Relaxed structures: KTaO3

In KTaO3, one K atom in 8 was replaced by Ca or Ba. All runs used one cell of 40 atoms, in which the atoms and the lattice relaxed.

KTaO3 (C2/c), relaxed in HSE06:
{"group": "C2/c", "cell": {"a": 11.656, "b": 10.667, "c": 5.259, "beta": 90.53}, "sites": [["K", "8f", 0.2051, 0.1003, 0.3157], ["O", "8f", 0.0872, 0.2992, 0.4378], ["O", "8f", 0.0883, 0.4342, 0.9285], ["O", "8f", 0.1093, 0.1424, 0.8672], ["Ta", "4e", 0, 0.2458, 0.75], ["Ta", "4e", 0, 0.4187, 0.25]]}

KTaO3 (C2/c), relaxed in PBEsol:
{"group": "C2/c", "cell": {"a": 11.492, "b": 10.613, "c": 5.237, "beta": 90.87}, "sites": [["K", "8f", 0.2055, 0.0987, 0.3209], ["O", "8f", 0.0898, 0.2983, 0.4392], ["O", "8f", 0.0903, 0.4338, 0.9288], ["O", "8f", 0.1106, 0.1404, 0.8718], ["Ta", "4e", 0, 0.2454, 0.75], ["Ta", "4e", 0, 0.4184, 0.25]]}

Ca substituting for K in KTaO3 (C2/c), 1 in 8, spin-polarized, relaxed in HSE06:
40
Lattice="5.5872 -5.2541 5.2308 5.733 5.4657 5.2885 -5.7166 5.3086 5.3017" pbc="T T T"
O -1.293 1.523 3.344
Ta -0.014 2.632 3.926
K 2.18 -0.975 4.146
K -3.407 4.239 4.472
O 1.24 1.536 4.592
O 1.089 4.729 4.978
O 4.601 -1.992 5.54
O -0.969 3.205 5.621
O 4.536 0.887 5.722
O 4.428 4.012 6.021
Ta 5.613 -0.697 6.516
Ta 5.622 2.791 6.563
Ta 0.032 4.494 6.597
K 2.205 1.022 6.962
O 6.976 3.794 7.165
O 6.652 -2.083 7.537
O 6.652 0.798 7.534
O 0.924 6.17 7.48
O 1.039 3.244 7.616
O 4.597 2.245 8.233
O -1.172 7.399 8.201
O -1.006 4.579 8.345
O 4.654 -0.658 8.354
O -1.197 1.523 8.637
K 3.381 4.478 8.801
K 9.052 -0.854 8.918
Ta 5.579 0.954 9.205
Ta -0.033 2.731 9.251
Ta -0.094 6.175 9.327
O 1.284 1.697 10.001
O 6.582 2.256 10.236
O 1.069 4.663 10.171
O 0.915 7.527 10.206
O 4.465 0.746 10.871
O 4.167 3.649 11.272
K 9.01 1.311 11.469
K 3.314 6.591 11.565
Ca 2.595 2.054 11.774
Ta 5.65 2.746 11.923
O 6.739 4.008 12.558

Ca substituting for K in KTaO3 (C2/c), 1 in 8, spin-polarized, relaxed in PBEsol:
40
Lattice="5.5235 -5.2359 5.2008 5.6465 5.4168 5.2508 -5.6719 5.2833 5.2861" pbc="T T T"
O -1.295 1.485 3.317
Ta -0.026 2.61 3.922
K 2.159 -0.955 4.144
K -3.374 4.239 4.483
O 1.22 1.51 4.616
O 1.068 4.68 4.939
O 4.512 -2.01 5.509
O -1.016 3.175 5.595
O 4.462 0.865 5.677
O 4.346 3.985 5.957
Ta 5.532 -0.721 6.491
Ta 5.547 2.765 6.518
Ta 0.005 4.459 6.567
K 2.187 1.004 6.962
O 6.889 3.792 7.131
O 0.916 6.132 7.444
O 6.587 -2.092 7.508
O 6.586 0.778 7.484
O 1.025 3.209 7.584
O 4.505 2.228 8.176
O -1.211 7.352 8.161
O 4.555 -0.667 8.302
O -1.044 4.545 8.307
O -1.235 1.49 8.575
K 3.306 4.431 8.738
K 8.925 -0.869 8.838
Ta 5.501 0.938 9.153
Ta -0.069 2.702 9.205
Ta -0.115 6.142 9.273
O 1.245 1.65 9.954
O 1.036 4.622 10.122
O 6.516 2.242 10.181
O 0.908 7.486 10.154
O 4.38 0.735 10.821
O 4.079 3.627 11.201
K 8.878 1.254 11.387
K 3.248 6.489 11.468
Ca 2.54 2.026 11.711
Ta 5.567 2.719 11.861
O 6.642 3.993 12.518

Ca substituting for K in KTaO3 (C2/c), 1 in 8, spin-polarized, relaxed in r2SCAN:
40
Lattice="5.5369 -5.2678 5.2135 5.628 5.4196 5.2674 -5.6907 5.3195 5.3085" pbc="T T T"
O -1.315 1.5 3.335
Ta -0.041 2.617 3.932
K 2.172 -0.957 4.198
K -3.376 4.265 4.488
O 1.209 1.524 4.621
O 1.057 4.713 4.971
O 4.53 -2.039 5.522
O -1.017 3.189 5.616
O 4.453 0.838 5.687
O 4.327 3.962 5.972
Ta 5.533 -0.736 6.504
Ta 5.547 2.776 6.546
Ta -0.013 4.48 6.589
K 2.184 1.016 6.997
O 6.867 3.829 7.153
O 6.581 -2.116 7.529
O 6.575 0.774 7.509
O 0.888 6.162 7.473
O 1.007 3.233 7.609
O 4.507 2.221 8.204
O -1.225 7.387 8.198
O 4.564 -0.683 8.332
O -1.054 4.566 8.337
O -1.249 1.506 8.597
K 8.916 -0.888 8.843
K 3.284 4.432 8.76
Ta 5.496 0.929 9.181
Ta -0.084 2.71 9.231
Ta -0.137 6.169 9.312
O 1.233 1.664 9.975
O 6.492 2.24 10.215
O 1.022 4.65 10.168
O 0.876 7.515 10.207
O 4.37 0.719 10.851
O 4.057 3.618 11.246
K 8.859 1.21 11.404
K 3.237 6.458 11.472
Ca 2.51 1.983 11.777
Ta 5.551 2.724 11.898
O 6.628 3.998 12.542

Ba substituting for K in KTaO3 (C2/c), 1 in 8, spin-polarized, relaxed in HSE06:
40
Lattice="5.9108 -5.4405 5.2812 5.6418 5.1729 5.3017 -6.0073 5.4646 5.2767" pbc="T T T"
O -1.356 1.501 3.305
Ta -0.116 2.645 3.907
K 2.441 -1.131 4.41
O 1.265 1.551 4.372
O 0.925 4.686 4.956
O 4.79 -2.246 5.574
O -1.058 3.11 5.625
O 4.61 0.617 5.702
O 4.397 3.659 6.047
Ta 5.762 -0.906 6.529
Ta 5.709 2.597 6.647
Ta -0.133 4.463 6.615
K 2.248 1.166 6.809
Ba -3.653 6.627 6.966
O 6.937 3.784 7.25
O 6.732 0.655 7.535
O 0.726 6.124 7.477
O 6.827 -2.217 7.565
O 0.915 3.224 7.621
O 4.675 1.999 8.281
O -1.189 4.554 8.328
O -1.321 7.389 8.278
O 4.814 -0.912 8.387
O -1.339 1.495 8.617
K 3.305 4.111 8.942
K 9.278 -1.332 8.984
Ta 5.695 0.714 9.25
Ta -0.132 2.651 9.253
Ta -0.229 6.136 9.34
K 2.391 -1.127 9.461
O 1.157 1.573 9.943
O 0.922 4.61 10.153
O 6.643 2.016 10.282
O 0.732 7.483 10.293
O 4.597 0.461 10.91
O 4.187 3.434 11.331
K 9.077 0.794 11.536
K 3.162 6.2 11.557
Ta 5.64 2.536 11.948
O 6.786 3.807 12.488

Ba substituting for K in KTaO3 (C2/c), 1 in 8, spin-polarized, relaxed in PBEsol:
40
Lattice="5.7778 -5.3817 5.2379 5.5693 5.1688 5.2503 -5.9169 5.3962 5.274" pbc="T T T"
O -1.353 1.48 3.261
Ta -0.114 2.623 3.893
K 2.38 -1.114 4.404
O 1.259 1.503 4.359
O 0.925 4.628 4.921
O 4.655 -2.213 5.536
O -1.084 3.074 5.596
O 4.536 0.657 5.662
O 4.316 3.687 5.96
Ta 5.649 -0.883 6.49
Ta 5.61 2.603 6.583
Ta -0.143 4.424 6.588
K 2.204 1.143 6.787
Ba -3.589 6.503 6.994
O 6.841 3.79 7.215
O 0.755 6.074 7.447
O 6.725 -2.185 7.516
O 6.645 0.662 7.487
O 0.906 3.182 7.606
O 4.556 2.022 8.205
O -1.314 7.364 8.232
O 4.676 -0.886 8.317
O -1.222 4.543 8.286
O -1.373 1.473 8.564
K 9.081 -1.25 8.863
K 3.236 4.133 8.852
Ta 5.581 0.735 9.185
Ta -0.153 2.617 9.227
Ta -0.212 6.104 9.276
K 2.303 -1.094 9.437
O 1.109 1.506 9.932
O 0.899 4.553 10.11
O 6.55 2.031 10.214
O 0.766 7.433 10.244
O 4.474 0.499 10.851
O 4.091 3.486 11.229
K 8.905 0.822 11.413
K 3.102 6.167 11.466
Ta 5.524 2.558 11.861
O 6.68 3.829 12.413

Ba substituting for K in KTaO3 (C2/c), 1 in 8, spin-polarized, relaxed in r2SCAN:
40
Lattice="5.7579 -5.3869 5.242 5.589 5.2193 5.2582 -5.9131 5.4044 5.2995" pbc="T T T"
O -1.37 1.509 3.284
Ta -0.12 2.636 3.913
K -3.457 4.277 4.238
K 2.363 -1.098 4.442
O 1.236 1.514 4.4
O 0.933 4.656 4.944
O 4.664 -2.199 5.538
O -1.087 3.114 5.614
O 4.532 0.678 5.662
O 4.33 3.732 5.971
Ta 5.651 -0.865 6.496
Ta 5.615 2.645 6.591
Ta -0.132 4.455 6.606
K 2.21 1.128 6.854
Ba -3.58 6.503 7.028
O 6.852 3.815 7.228
O 6.697 -2.183 7.541
O 6.645 0.676 7.506
O 0.765 6.098 7.468
O 0.895 3.2 7.623
O 4.567 2.056 8.217
O 4.668 -0.849 8.329
O -1.217 4.582 8.304
O -1.279 7.415 8.252
O -1.388 1.495 8.59
K 9.062 -1.201 8.849
K 3.236 4.193 8.848
Ta 5.577 0.765 9.199
Ta -0.161 2.627 9.246
Ta -0.205 6.135 9.31
O 1.102 1.515 9.936
O 0.907 4.582 10.144
O 6.548 2.057 10.23
O 0.767 7.466 10.28
O 4.471 0.531 10.862
O 4.117 3.541 11.249
K 8.903 0.872 11.412
K 3.117 6.213 11.471
Ta 5.534 2.601 11.884
O 6.707 3.851 12.435
